Relaxed structures: MoN

In MoN, every N atom was replaced by C, P or As. Each began in the structure of MoN, and the atoms and the lattice relaxed within its symmetry.

MoC (P63/mmc), relaxed in r2SCAN:
{"group": "P6_3/mmc", "cell": {"a": 2.913, "c": 11.342}, "sites": [["C", "4f", "1/3", "2/3", 0.1268], ["Mo", "2a", 0, 0, 0], ["Mo", "2b", 0, 0, 0.25]]}

MoP (P63/mmc), relaxed in r2SCAN:
{"group": "P6_3/mmc", "cell": {"a": 3.237, "c": 12.731}, "sites": [["Mo", "2a", 0, 0, 0], ["Mo", "2b", 0, 0, 0.25], ["P", "4f", "1/3", "2/3", 0.1261]]}

MoC (P63/mmc), held on the lattice of MoN, relaxed in r2SCAN:
{"group": "P6_3/mmc", "cell": {"a": 2.845, "c": 11.396}, "sites": [["C", "4f", "1/3", "2/3", 0.1268], ["Mo", "2a", 0, 0, 0], ["Mo", "2b", 0, 0, 0.25]]}
